Relaxed structures: ZnS

In ZnS, a fraction x of the Zn atoms was replaced by Hg. Every composition used one cell of 8 atoms with 4 of these sites, and the atoms and the lattice relaxed.

ZnS (F-43m), relaxed in SCAN+rVV10 (VASP):
{"group": "F-43m", "cell": {"a": 5.37}, "sites": [["S", "4d", 0.25, 0.25, 0.75], ["Zn", "4a", 0, 0, 0]]}

Zn3HgS4 (P-43m), relaxed in SCAN+rVV10 (VASP):
{"group": "P-43m", "cell": {"a": 5.482}, "sites": [["Hg", "1a", 0, 0, 0], ["S", "4e", 0.2643, 0.2643, 0.7357], ["Zn", "3c", 0, 0.5, 0.5]]}

ZnHgS2 (P-4m2), relaxed in r2SCAN (VASP):
{"group": "P-4m2", "cell": {"a": 3.967, "c": 5.747}, "sites": [["Hg", "1c", 0.5, 0.5, 0.5], ["S", "2g", 0, 0.5, 0.2196], ["Zn", "1a", 0, 0, 0]]}

ZnHgS2 (P-4m2), relaxed in SCAN+rVV10 (VASP):
{"group": "P-4m2", "cell": {"a": 3.944, "c": 5.681}, "sites": [["Hg", "1c", 0.5, 0.5, 0.5], ["S", "2g", 0, 0.5, 0.2205], ["Zn", "1a", 0, 0, 0]]}

ZnHg3S4 (P-43m), relaxed in SCAN+rVV10 (VASP):
{"group": "P-43m", "cell": {"a": 5.75}, "sites": [["Hg", "3d", 0, 0, 0.5], ["S", "4e", 0.2654, 0.2654, 0.2654], ["Zn", "1b", 0.5, 0.5, 0.5]]}

HgS (F-43m), relaxed in SCAN+rVV10 (VASP):
{"group": "F-43m", "cell": {"a": 5.886}, "sites": [["Hg", "4a", 0, 0, 0], ["S", "4d", 0.25, 0.25, 0.75]]}
